Relaxed structures: Hf2TiCN2

In Hf2TiCN2, one C atom in 4 was replaced by F or Cl. All runs used one cell of 24 atoms, in which the atoms and the lattice relaxed.

F substituting for C in Hf2TiCN2 (P3m1), 1 in 4, relaxed in r2SCAN (VASP):
{"group": "P3m1", "cell": {"a": 6.369, "c": 7.694}, "sites": [["C", "3d", 0.5001, 0.0002, 0.1757], ["F", "1a", 0, 0, 0.1658], ["Hf", "1a", 0, 0, 0.6541], ["Hf", "1b", "1/3", "2/3", 0.0107], ["Hf", "3d", 0.3516, 0.1758, 0.0005], ["Hf", "3d", 0.5003, 0.0005, 0.6597], ["N", "1b", "1/3", "2/3", 0.5022], ["N", "1c", "2/3", "1/3", 0.8287], ["N", "3d", 0.1639, 0.3278, 0.8297], ["N", "3d", 0.3277, 0.1638, 0.4961], ["Ti", "1c", "2/3", "1/3", 0.3261], ["Ti", "3d", 0.1835, 0.367, 0.3424]]}

F substituting for C in Hf2TiCN2 (P3m1), 1 in 4, relaxed in PBEsol (VASP):
{"group": "P3m1", "cell": {"a": 6.33, "c": 7.642}, "sites": [["C", "3d", 0.5001, 0.0003, 0.177], ["F", "1a", 0, 0, 0.1693], ["Hf", "1a", 0, 0, 0.6537], ["Hf", "1b", "1/3", "2/3", 0.01], ["Hf", "3d", 0.3497, 0.1749, 0.0002], ["Hf", "3d", 0.5002, 0.0004, 0.6598], ["N", "1b", "1/3", "2/3", 0.4993], ["N", "1c", "2/3", "1/3", 0.8296], ["N", "3d", 0.1642, 0.3283, 0.8302], ["N", "3d", 0.3281, 0.1641, 0.4931], ["Ti", "1c", "2/3", "1/3", 0.3282], ["Ti", "3d", 0.1827, 0.3653, 0.3429]]}

Cl substituting for C in Hf2TiCN2 (P3m1), 1 in 4, relaxed in r2SCAN (VASP):
{"group": "P3m1", "cell": {"a": 6.423, "c": 7.778}, "sites": [["C", "3d", 0.5, 0, 0.1729], ["Cl", "1a", 0, 0, 0.1958], ["Hf", "1a", 0, 0, 0.6535], ["Hf", "1b", "1/3", "2/3", 0.0077], ["Hf", "3d", 0.0002, 0.5001, 0.6594], ["Hf", "3d", 0.3557, 0.1778, 0.9956], ["N", "1b", "1/3", "2/3", 0.5106], ["N", "1c", "2/3", "1/3", 0.8217], ["N", "3d", 0.1642, 0.3284, 0.8262], ["N", "3d", 0.3321, 0.166, 0.5009], ["Ti", "1c", "2/3", "1/3", 0.324], ["Ti", "3d", 0.1901, 0.3801, 0.3406]]}

Cl substituting for C in Hf2TiCN2 (P3m1), 1 in 4, relaxed in PBEsol (VASP):
{"group": "P3m1", "cell": {"a": 6.38, "c": 7.716}, "sites": [["C", "3d", 0.5, 0.0001, 0.1742], ["Cl", "1a", 0, 0, 0.1986], ["Hf", "1a", 0, 0, 0.6527], ["Hf", "1b", "1/3", "2/3", 0.0067], ["Hf", "3d", 0.0007, 0.5003, 0.6594], ["Hf", "3d", 0.3525, 0.1763, 0.9957], ["N", "1b", "1/3", "2/3", 0.5073], ["N", "1c", "2/3", "1/3", 0.8233], ["N", "3d", 0.1644, 0.3289, 0.8269], ["N", "3d", 0.3327, 0.1664, 0.497], ["Ti", "1c", "2/3", "1/3", 0.3278], ["Ti", "3d", 0.1889, 0.3777, 0.3413]]}
